Relaxed structures: Nb4Mo3Ru7

In Nb4Mo3Ru7, one Mo atom in 6 (8-fold site) was replaced by Ta or W. All runs used one cell of 28 atoms, in which the atoms and the lattice relaxed.

Nb4Mo3Ru7 (P2/m), relaxed in r2SCAN:
{"group": "P2/m", "cell": {"a": 6.851, "b": 2.99, "c": 10.756, "beta": 103.36}, "sites": [["Mo", "1c", 0, 0, 0.5], ["Mo", "2m", 0.4771, 0, 0.6609], ["Nb", "2m", 0.1531, 0, 0.2246], ["Nb", "2m", 0.2596, 0, 0.9156], ["Ru", "1b", 0, 0.5, 0], ["Ru", "2n", 0.1582, 0.5, 0.6951], ["Ru", "2n", 0.2862, 0.5, 0.4527], ["Ru", "2n", 0.4363, 0.5, 0.1244]]}

Nb4Mo3Ru7 (P2/m), relaxed in PBEsol:
{"group": "P2/m", "cell": {"a": 6.814, "b": 2.961, "c": 10.712, "beta": 103.33}, "sites": [["Mo", "1c", 0, 0, 0.5], ["Mo", "2m", 0.4777, 0, 0.6612], ["Nb", "2m", 0.1507, 0, 0.2245], ["Nb", "2m", 0.259, 0, 0.9152], ["Ru", "1b", 0, 0.5, 0], ["Ru", "2n", 0.1595, 0.5, 0.6951], ["Ru", "2n", 0.2875, 0.5, 0.4529], ["Ru", "2n", 0.4351, 0.5, 0.1248]]}

Nb4Mo3Ru7 (P2/m), relaxed in r2SCAN+SOC:
{"group": "P2/m", "cell": {"a": 6.849, "b": 2.99, "c": 10.758, "beta": 103.42}, "sites": [["Mo", "1c", 0, 0, 0.5], ["Mo", "2m", 0.4769, 0, 0.6607], ["Nb", "2m", 0.1533, 0, 0.2245], ["Nb", "2m", 0.2596, 0, 0.9157], ["Ru", "1b", 0, 0.5, 0], ["Ru", "2n", 0.158, 0.5, 0.6952], ["Ru", "2n", 0.2859, 0.5, 0.4527], ["Ru", "2n", 0.4366, 0.5, 0.1245]]}

Nb4Mo3Ru7 (P2/m), relaxed in HSE06:
{"group": "P2/m", "cell": {"a": 6.806, "b": 2.983, "c": 10.692, "beta": 103.51}, "sites": [["Mo", "1c", 0, 0, 0.5], ["Mo", "2m", 0.4764, 0, 0.6605], ["Nb", "2m", 0.156, 0, 0.2246], ["Nb", "2m", 0.2595, 0, 0.9161], ["Ru", "1b", 0, 0.5, 0], ["Ru", "2n", 0.1562, 0.5, 0.6949], ["Ru", "2n", 0.2841, 0.5, 0.452], ["Ru", "2n", 0.4382, 0.5, 0.1243]]}

Nb4Mo3Ru7 (P2/m), relaxed in HISS:
{"group": "P2/m", "cell": {"a": 6.791, "b": 2.987, "c": 10.641, "beta": 103.56}, "sites": [["Mo", "1c", 0, 0, 0.5], ["Mo", "2m", 0.4757, 0, 0.6599], ["Nb", "2m", 0.1583, 0, 0.2249], ["Nb", "2m", 0.2605, 0, 0.9171], ["Ru", "1b", 0, 0.5, 0], ["Ru", "2n", 0.1548, 0.5, 0.6953], ["Ru", "2n", 0.2827, 0.5, 0.4521], ["Ru", "2n", 0.4394, 0.5, 0.1244]]}

Ta substituting for Mo (8-fold site) in Nb4Mo3Ru7 (P2/m), 1 in 6, relaxed in r2SCAN:
{"group": "C2/m", "cell": {"a": 21.472, "b": 6.017, "c": 6.851, "beta": 103.45}, "sites": [["Mo", "2a", 0, 0, 0], ["Mo", "4i", 0.08, 0.5, 0.4738], ["Mo", "4i", 0.08, 0, 0.4751], ["Nb", "4i", 0.1376, 0.5, 0.8434], ["Nb", "4i", 0.1381, 0, 0.844], ["Nb", "4i", 0.2081, 0, 0.2602], ["Nb", "4i", 0.2082, 0.5, 0.2601], ["Ru", "4e", 0.25, 0.25, 0], ["Ru", "8j", 0.0246, 0.2485, 0.7137], ["Ru", "8j", 0.0989, 0.2487, 0.1555], ["Ru", "8j", 0.188, 0.25, 0.5626], ["Ta", "2b", 0, 0.5, 0]]}

Ta substituting for Mo (8-fold site) in Nb4Mo3Ru7 (P2/m), 1 in 6, relaxed in PBEsol:
{"group": "C2/m", "cell": {"a": 21.393, "b": 5.962, "c": 6.813, "beta": 103.41}, "sites": [["Mo", "2a", 0, 0, 0], ["Mo", "4i", 0.0803, 0, 0.4755], ["Mo", "4i", 0.0803, 0.5, 0.4745], ["Nb", "4i", 0.1378, 0.5, 0.8463], ["Nb", "4i", 0.1382, 0, 0.8465], ["Nb", "4i", 0.2077, 0, 0.2594], ["Nb", "4i", 0.2079, 0.5, 0.2595], ["Ru", "4e", 0.25, 0.25, 0], ["Ru", "8j", 0.0245, 0.2486, 0.7123], ["Ru", "8j", 0.0988, 0.2487, 0.1569], ["Ru", "8j", 0.1879, 0.25, 0.564], ["Ta", "2b", 0, 0.5, 0]]}

Ta substituting for Mo (8-fold site) in Nb4Mo3Ru7 (P2/m), 1 in 6, relaxed in r2SCAN+SOC:
{"group": "C2/m", "cell": {"a": 21.475, "b": 6.017, "c": 6.853, "beta": 103.44}, "sites": [["Mo", "2a", 0, 0, 0], ["Mo", "4i", 0.08, 0.5, 0.4737], ["Mo", "4i", 0.08, 0, 0.4749], ["Nb", "4i", 0.1376, 0.5, 0.8433], ["Nb", "4i", 0.1381, 0, 0.8438], ["Nb", "4i", 0.2081, 0, 0.2603], ["Nb", "4i", 0.2082, 0.5, 0.2603], ["Ru", "4e", 0.25, 0.25, 0], ["Ru", "8j", 0.0245, 0.2486, 0.7137], ["Ru", "8j", 0.099, 0.2487, 0.1553], ["Ru", "8j", 0.188, 0.25, 0.5627], ["Ta", "2b", 0, 0.5, 0]]}

Ta substituting for Mo (8-fold site) in Nb4Mo3Ru7 (P2/m), 1 in 6, relaxed in HSE06:
{"group": "C2/m", "cell": {"a": 21.334, "b": 6.001, "c": 6.818, "beta": 103.49}, "sites": [["Mo", "2b", 0, 0.5, 0], ["Mo", "4i", 0.0799, 0, 0.4746], ["Mo", "4i", 0.0801, 0.5, 0.4764], ["Nb", "4i", 0.1372, 0, 0.8413], ["Nb", "4i", 0.1379, 0.5, 0.8423], ["Nb", "4i", 0.2083, 0, 0.2602], ["Nb", "4i", 0.2083, 0.5, 0.2607], ["Ru", "4e", 0.25, 0.25, 0], ["Ru", "8j", 0.0246, 0.2521, 0.7144], ["Ru", "8j", 0.0991, 0.2518, 0.1558], ["Ru", "8j", 0.1881, 0.2499, 0.5621], ["Ta", "2a", 0, 0, 0]]}

W substituting for Mo (8-fold site) in Nb4Mo3Ru7 (P2/m), 1 in 6, relaxed in r2SCAN:
{"group": "C2/m", "cell": {"a": 21.543, "b": 5.982, "c": 6.845, "beta": 103.51}, "sites": [["Mo", "2a", 0, 0, 0], ["Mo", "4i", 0.0803, 0, 0.4756], ["Mo", "4i", 0.0804, 0.5, 0.476], ["Nb", "4i", 0.1378, 0, 0.8458], ["Nb", "4i", 0.1378, 0.5, 0.8459], ["Nb", "4i", 0.208, 0.5, 0.2592], ["Nb", "4i", 0.208, 0, 0.2593], ["Ru", "4e", 0.25, 0.25, 0], ["Ru", "8j", 0.0239, 0.2505, 0.7144], ["Ru", "8j", 0.0976, 0.2503, 0.1565], ["Ru", "8j", 0.1877, 0.25, 0.5627], ["W", "2b", 0, 0.5, 0]]}

W substituting for Mo (8-fold site) in Nb4Mo3Ru7 (P2/m), 1 in 6, relaxed in PBEsol:
{"group": "C2/m", "cell": {"a": 21.453, "b": 5.925, "c": 6.813, "beta": 103.43}, "sites": [["Mo", "2a", 0, 0, 0], ["Mo", "4i", 0.0806, 0, 0.4766], ["Mo", "4i", 0.0807, 0.5, 0.4769], ["Nb", "4i", 0.1378, 0, 0.8484], ["Nb", "4i", 0.1379, 0.5, 0.8485], ["Nb", "4i", 0.2077, 0.5, 0.2587], ["Nb", "4i", 0.2078, 0, 0.2588], ["Ru", "4e", 0.25, 0.25, 0], ["Ru", "8j", 0.0238, 0.2504, 0.7127], ["Ru", "8j", 0.0976, 0.2502, 0.1583], ["Ru", "8j", 0.1876, 0.25, 0.5643], ["W", "2b", 0, 0.5, 0]]}

W substituting for Mo (8-fold site) in Nb4Mo3Ru7 (P2/m), 1 in 6, relaxed in r2SCAN+SOC:
{"group": "C2/m", "cell": {"a": 21.545, "b": 5.982, "c": 6.847, "beta": 103.5}, "sites": [["Mo", "2a", 0, 0, 0], ["Mo", "4i", 0.0803, 0, 0.4758], ["Mo", "4i", 0.0804, 0.5, 0.4762], ["Nb", "4i", 0.1378, 0, 0.8459], ["Nb", "4i", 0.1378, 0.5, 0.846], ["Nb", "4i", 0.208, 0.5, 0.2594], ["Nb", "4i", 0.2081, 0, 0.2594], ["Ru", "4e", 0.25, 0.25, 0], ["Ru", "8j", 0.0238, 0.2506, 0.7144], ["Ru", "8j", 0.0976, 0.2504, 0.1567], ["Ru", "8j", 0.1877, 0.25, 0.5628], ["W", "2b", 0, 0.5, 0]]}

W substituting for Mo (8-fold site) in Nb4Mo3Ru7 (P2/m), 1 in 6, relaxed in HSE06:
{"group": "C2/m", "cell": {"a": 21.398, "b": 5.97, "c": 6.807, "beta": 103.52}, "sites": [["Mo", "2b", 0, 0.5, 0], ["Mo", "4i", 0.0803, 0.5, 0.4759], ["Mo", "4i", 0.0803, 0, 0.4759], ["Nb", "4i", 0.1376, 0, 0.8433], ["Nb", "4i", 0.1378, 0.5, 0.8436], ["Nb", "4i", 0.2082, 0, 0.2592], ["Nb", "4i", 0.2083, 0.5, 0.2595], ["Ru", "4e", 0.25, 0.25, 0], ["Ru", "8j", 0.0241, 0.2499, 0.7157], ["Ru", "8j", 0.0976, 0.2499, 0.1553], ["Ru", "8j", 0.1879, 0.25, 0.5614], ["W", "2a", 0, 0, 0]]}

W substituting for Mo (8-fold site) in Nb4Mo3Ru7 (P2/m), 1 in 6, relaxed in HISS:
{"group": "C2/m", "cell": {"a": 21.315, "b": 5.977, "c": 6.791, "beta": 103.59}, "sites": [["Mo", "2b", 0, 0.5, 0], ["Mo", "4i", 0.0801, 0, 0.4747], ["Mo", "4i", 0.0801, 0.5, 0.4749], ["Nb", "4i", 0.1375, 0, 0.8412], ["Nb", "4i", 0.1377, 0.5, 0.8414], ["Nb", "4i", 0.2086, 0, 0.2603], ["Nb", "4i", 0.2087, 0.5, 0.2606], ["Ru", "4e", 0.25, 0.25, 0], ["Ru", "8j", 0.0241, 0.2499, 0.7167], ["Ru", "8j", 0.0977, 0.2499, 0.1537], ["Ru", "8j", 0.1879, 0.25, 0.5606], ["W", "2a", 0, 0, 0]]}
